Relaxed structures: Cd2Sb2Te5

A uniaxial stress strained Cd2Sb2Te5 along [11-20]. Positive strain is tensile. Indices refer to the conventional cell of the ordered crystal (P-3m1). The atoms and the rest of the lattice relaxed, so that the only stress is the imposed one.

Cd2Sb2Te5 (P-3m1), +0.75% uniaxial strain along [11-20], relaxed in PBE+D3(BJ) (GPAW) (doubtful):
{"group": "C2/m", "cell": {"a": 7.391, "b": 4.316, "c": 16.582, "beta": 90.32}, "sites": [["Cd", "4i", 0.1672, 0.5, 0.1032], ["Sb", "4i", 0.001, 0, 0.3219], ["Te", "2a", 0, 0, 0], ["Te", "4i", 0.1665, 0.5, 0.7956], ["Te", "4i", 0.1666, 0.5, 0.4234]]}

Cd2Sb2Te5 (P-3m1), +1.5% uniaxial strain along [11-20], relaxed in PBE+D3(BJ) (GPAW) (doubtful):
{"group": "C2/m", "cell": {"a": 7.376, "b": 4.348, "c": 16.533, "beta": 90.53}, "sites": [["Cd", "4i", 0.1675, 0.5, 0.1033], ["Sb", "4i", 0.0011, 0, 0.322], ["Te", "2a", 0, 0, 0], ["Te", "4i", 0.166, 0.5, 0.7956], ["Te", "4i", 0.1665, 0.5, 0.4235]]}

Cd2Sb2Te5 (P-3m1), +2.25% uniaxial strain along [11-20], relaxed in PBE+D3(BJ) (GPAW):
{"group": "C2/m", "cell": {"a": 7.369, "b": 4.38, "c": 16.465, "beta": 90.67}, "sites": [["Cd", "4i", 0.1678, 0.5, 0.1034], ["Sb", "4i", 0.0012, 0, 0.3222], ["Te", "2a", 0, 0, 0], ["Te", "4i", 0.1652, 0.5, 0.7954], ["Te", "4i", 0.1664, 0.5, 0.4236]]}

Cd2Sb2Te5 (P-3m1), +2.25% uniaxial strain along [11-20], other dimensions held, relaxed in PBE+D3(BJ) (GPAW) (doubtful):
{"group": "C2/m", "cell": {"a": 7.42, "b": 4.38, "c": 16.611, "beta": 90.0}, "sites": [["Cd", "4i", 0.1672, 0.5, 0.1031], ["Sb", "4i", 0.0009, 0, 0.6789], ["Te", "2a", 0, 0, 0], ["Te", "4i", 0.1643, 0.5, 0.4217], ["Te", "4i", 0.1649, 0.5, 0.7961]]}
